Relaxed structures: WMoS2Te2

In WMoS2Te2, one S atom in 8 was replaced by Cl, As or Se. All runs used one cell of 24 atoms, in which the atoms and the lattice relaxed.

WMoS2Te2 (P-6m2), relaxed in rev-vdW-DF2 (VASP):
{"group": "P-6m2", "cell": {"a": 3.345, "c": 13.193}, "sites": [["Mo", "1f", "2/3", "1/3", 0.5], ["S", "2g", 0, 0, 0.3852], ["Te", "2i", "2/3", "1/3", 0.1443], ["W", "1a", 0, 0, 0]]}

Cl substituting for S in WMoS2Te2 (P-6m2), 1 in 8, spin-polarized, relaxed in rev-vdW-DF2 (VASP):
{"group": "P3m1", "cell": {"a": 6.733, "c": 13.168}, "sites": [["Cl", "1a", 0, 0, 0.38], ["Mo", "1c", "2/3", "1/3", 0.5019], ["Mo", "3d", 0.1711, 0.3422, 0.5009], ["S", "1a", 0, 0, 0.6109], ["S", "3d", 0.0026, 0.5013, 0.6157], ["S", "3d", 0.5, 0.0001, 0.3877], ["Te", "1c", "2/3", "1/3", 0.1436], ["Te", "1c", "2/3", "1/3", 0.8556], ["Te", "3d", 0.1666, 0.3333, 0.8558], ["Te", "3d", 0.1668, 0.3336, 0.1431], ["W", "1a", 0, 0, 0.9996], ["W", "3d", 0.5002, 0.0004, 0.9996]]}

As substituting for S in WMoS2Te2 (P-6m2), 1 in 8, spin-polarized, relaxed in rev-vdW-DF2 (VASP):
{"group": "P3m1", "cell": {"a": 6.705, "c": 13.099}, "sites": [["As", "1a", 0, 0, 0.3726], ["Mo", "1c", "2/3", "1/3", 0.4984], ["Mo", "3d", 0.1685, 0.3371, 0.5005], ["S", "1a", 0, 0, 0.6126], ["S", "3d", 0.0012, 0.5006, 0.385], ["S", "3d", 0.5019, 0.0038, 0.6152], ["Te", "1c", "2/3", "1/3", 0.1467], ["Te", "1c", "2/3", "1/3", 0.8556], ["Te", "3d", 0.1665, 0.3331, 0.8554], ["Te", "3d", 0.1667, 0.3333, 0.1468], ["W", "1a", 0, 0, 0.0016], ["W", "3d", 0.0002, 0.5001, 0.0012]]}

Se substituting for S in WMoS2Te2 (P-6m2), 1 in 8, relaxed in rev-vdW-DF2 (VASP):
{"group": "P3m1", "cell": {"a": 6.707, "c": 13.245}, "sites": [["Mo", "1c", "2/3", "1/3", 0.5018], ["Mo", "3d", 0.1687, 0.3373, 0.502], ["S", "1a", 0, 0, 0.6138], ["S", "3d", 0.0003, 0.5002, 0.3876], ["S", "3d", 0.5003, 0.0007, 0.6166], ["Se", "1a", 0, 0, 0.3759], ["Te", "1c", "2/3", "1/3", 0.1431], ["Te", "1c", "2/3", "1/3", 0.8554], ["Te", "3d", 0.1666, 0.3332, 0.8559], ["Te", "3d", 0.167, 0.334, 0.1423], ["W", "1a", 0, 0, 0.9994], ["W", "3d", 0.5004, 0.0009, 0.9991]]}
